Relaxed structures: WP

Films of WP with (100) faces were cut to different thicknesses. Each has the bulk's composition, and bare surfaces. The in-plane lattice was held at the bulk's, and all atoms relaxed.

WP (Pnma), relaxed in LDA (Quantum ESPRESSO):
{"group": "Pnma", "cell": {"a": 5.662, "b": 3.211, "c": 6.19}, "sites": [["P", "4c", 0.1821, 0.25, 0.0651], ["W", "4c", 0.0133, 0.25, 0.6883]]}

The (100) surface of WP (Pnma), 5.7 Å film, relaxed in LDA (Quantum ESPRESSO):
8
Lattice="3.212 0 0 0 6.1905 0 0 0 17.915" pbc="T T F"
P 2.409 5.818 6.677
W 2.409 1.959 7.627
W 0.803 4.209 7.635
P 0.803 0.395 8.49
P 2.409 3.49 9.425
W 2.409 1.113 10.28
W 0.803 5.055 10.288
P 0.803 2.723 11.238

The (100) surface of WP (Pnma), 8.5 Å film, relaxed in LDA (Quantum ESPRESSO):
12
Lattice="3.212 0 0 0 6.1905 0 0 0 20.7547" pbc="T T F"
P 2.409 5.791 6.694
W 2.409 1.887 7.628
W 0.803 4.197 7.656
P 0.803 0.343 8.52
P 2.409 3.503 9.392
W 2.409 1.162 10.333
W 0.803 5.029 10.422
P 0.803 2.688 11.363
P 2.409 5.848 12.234
W 2.409 1.994 13.099
W 0.803 4.304 13.126
P 0.803 0.4 14.06

The (100) surface of WP (Pnma), 11.4 Å film, relaxed in LDA (Quantum ESPRESSO):
16
Lattice="3.212 0 0 0 6.1905 0 0 0 23.5944" pbc="T T F"
P 2.409 5.799 6.695
W 2.409 1.893 7.646
W 0.803 4.202 7.667
P 0.803 0.348 8.54
P 2.409 3.531 9.399
W 2.409 1.204 10.311
W 0.803 5.063 10.444
P 0.803 2.723 11.393
P 2.409 5.818 12.202
W 2.409 1.968 13.151
W 0.803 4.299 13.283
P 0.803 0.436 14.196
P 2.409 3.443 15.055
W 2.409 1.107 15.927
W 0.803 4.988 15.948
P 0.803 2.703 16.899

The (100) surface of WP (Pnma), 14.2 Å film, relaxed in LDA (Quantum ESPRESSO):
20
Lattice="3.212 0 0 0 6.1905 0 0 0 26.434" pbc="T T F"
P 2.409 5.767 6.693
W 2.409 1.864 7.65
W 0.803 4.174 7.666
P 0.803 0.318 8.538
P 2.409 3.515 9.394
W 2.409 1.174 10.302
W 0.803 5.042 10.448
P 0.803 2.694 11.412
P 2.409 5.794 12.201
W 2.409 1.926 13.144
W 0.803 4.265 13.29
P 0.803 0.396 14.233
P 2.409 3.497 15.022
W 2.409 1.148 15.986
W 0.803 5.016 16.132
P 0.803 2.675 17.04
P 2.409 5.872 17.896
W 2.409 2.017 18.768
W 0.803 4.326 18.784
P 0.803 0.424 19.741
